Relaxed structures: Ta2Cr

In Ta2Cr, every Cr atom was replaced by V or Re. Each began in the structure of Ta2Cr, and the atoms and the lattice relaxed within its symmetry.

Ta2Cr (I4/mmm), relaxed in MS-PBEl (VASP):
{"group": "I4/mmm", "cell": {"a": 3.107, "c": 9.707}, "sites": [["Cr", "2a", 0, 0, 0], ["Ta", "4e", 0, 0, 0.3459]]}

Ta2Cr (I4/mmm), relaxed in r2SCAN+rVV10 (our DFT code):
{"group": "I4/mmm", "cell": {"a": 3.115, "c": 9.699}, "sites": [["Cr", "2a", 0, 0, 0], ["Ta", "4e", 0, 0, 0.3456]]}

Ta2Cr (I4/mmm), relaxed in HSE12 (our DFT code):
{"group": "I4/mmm", "cell": {"a": 3.109, "c": 9.834}, "sites": [["Cr", "2a", 0, 0, 0], ["Ta", "4e", 0, 0, 0.3492]]}

Ta2Cr (I4/mmm), relaxed in LDA (SIESTA):
{"group": "I4/mmm", "cell": {"a": 3.077, "c": 9.55}, "sites": [["Cr", "2a", 0, 0, 0], ["Ta", "4e", 0, 0, 0.3446]]}

Ta2V (I4/mmm), relaxed in r2SCAN (our DFT code):
{"group": "I4/mmm", "cell": {"a": 3.192, "c": 9.722}, "sites": [["Ta", "4e", 0, 0, 0.3414], ["V", "2a", 0, 0, 0]]}

Ta2V (I4/mmm), relaxed in MS-PBEl (VASP):
{"group": "I4/mmm", "cell": {"a": 3.183, "c": 9.653}, "sites": [["Ta", "4e", 0, 0, 0.341], ["V", "2a", 0, 0, 0]]}

Ta2V (I4/mmm), relaxed in r2SCAN+rVV10 (our DFT code):
{"group": "I4/mmm", "cell": {"a": 3.183, "c": 9.69}, "sites": [["Ta", "4e", 0, 0, 0.3413], ["V", "2a", 0, 0, 0]]}

Ta2V (I4/mmm), relaxed in HSE06 (our DFT code):
{"group": "I4/mmm", "cell": {"a": 3.188, "c": 9.749}, "sites": [["Ta", "4e", 0, 0, 0.3436], ["V", "2a", 0, 0, 0]]}

Ta2V (I4/mmm), relaxed in HSE12 (our DFT code):
{"group": "I4/mmm", "cell": {"a": 3.184, "c": 9.773}, "sites": [["Ta", "4e", 0, 0, 0.3445], ["V", "2a", 0, 0, 0]]}

Ta2Re (I4/mmm), relaxed in PBEsol (our DFT code):
{"group": "I4/mmm", "cell": {"a": 3.183, "c": 9.754}, "sites": [["Re", "2a", 0, 0, 0], ["Ta", "4e", 0, 0, 0.3393]]}

Ta2Re (I4/mmm), relaxed in MS-PBEl (VASP):
{"group": "I4/mmm", "cell": {"a": 3.185, "c": 9.769}, "sites": [["Re", "2a", 0, 0, 0], ["Ta", "4e", 0, 0, 0.3394]]}

Ta2Re (I4/mmm), relaxed in r2SCAN+rVV10 (our DFT code):
{"group": "I4/mmm", "cell": {"a": 3.19, "c": 9.796}, "sites": [["Re", "2a", 0, 0, 0], ["Ta", "4e", 0, 0, 0.3398]]}

Ta2Re (I4/mmm), relaxed in HSE06 (our DFT code):
{"group": "I4/mmm", "cell": {"a": 3.194, "c": 9.841}, "sites": [["Re", "2a", 0, 0, 0], ["Ta", "4e", 0, 0, 0.3407]]}

Ta2Re (I4/mmm), relaxed in HSE12 (our DFT code):
{"group": "I4/mmm", "cell": {"a": 3.193, "c": 9.841}, "sites": [["Re", "2a", 0, 0, 0], ["Ta", "4e", 0, 0, 0.341]]}

Ta2Re (I4/mmm), relaxed in LDA (SIESTA):
{"group": "I4/mmm", "cell": {"a": 3.163, "c": 9.66}, "sites": [["Re", "2a", 0, 0, 0], ["Ta", "4e", 0, 0, 0.3386]]}

Ta2Re (I4/mmm), held on the lattice of Ta2Cr, relaxed in r2SCAN (our DFT code):
{"group": "I4/mmm", "cell": {"a": 3.123, "c": 9.728}, "sites": [["Re", "2a", 0, 0, 0], ["Ta", "4e", 0, 0, 0.3393]]}

Ta2Re (I4/mmm), held on the lattice of Ta2Cr, relaxed in PBEsol (our DFT code):
{"group": "I4/mmm", "cell": {"a": 3.105, "c": 9.64}, "sites": [["Re", "2a", 0, 0, 0], ["Ta", "4e", 0, 0, 0.3386]]}

Ta2Re (I4/mmm), held on the lattice of Ta2Cr, relaxed in MS-PBEl (VASP):
{"group": "I4/mmm", "cell": {"a": 3.107, "c": 9.707}, "sites": [["Re", "2a", 0, 0, 0], ["Ta", "4e", 0, 0, 0.3389]]}

Ta2Re (I4/mmm), held on the lattice of Ta2Cr, relaxed in r2SCAN+rVV10 (our DFT code):
{"group": "I4/mmm", "cell": {"a": 3.115, "c": 9.699}, "sites": [["Re", "2a", 0, 0, 0], ["Ta", "4e", 0, 0, 0.3391]]}

Ta2Re (I4/mmm), held on the lattice of Ta2Cr, relaxed in HSE06 (our DFT code):
{"group": "I4/mmm", "cell": {"a": 3.113, "c": 9.791}, "sites": [["Re", "2a", 0, 0, 0], ["Ta", "4e", 0, 0, 0.3402]]}

Ta2Re (I4/mmm), held on the lattice of Ta2Cr, relaxed in HSE12 (our DFT code):
{"group": "I4/mmm", "cell": {"a": 3.109, "c": 9.834}, "sites": [["Re", "2a", 0, 0, 0], ["Ta", "4e", 0, 0, 0.3405]]}
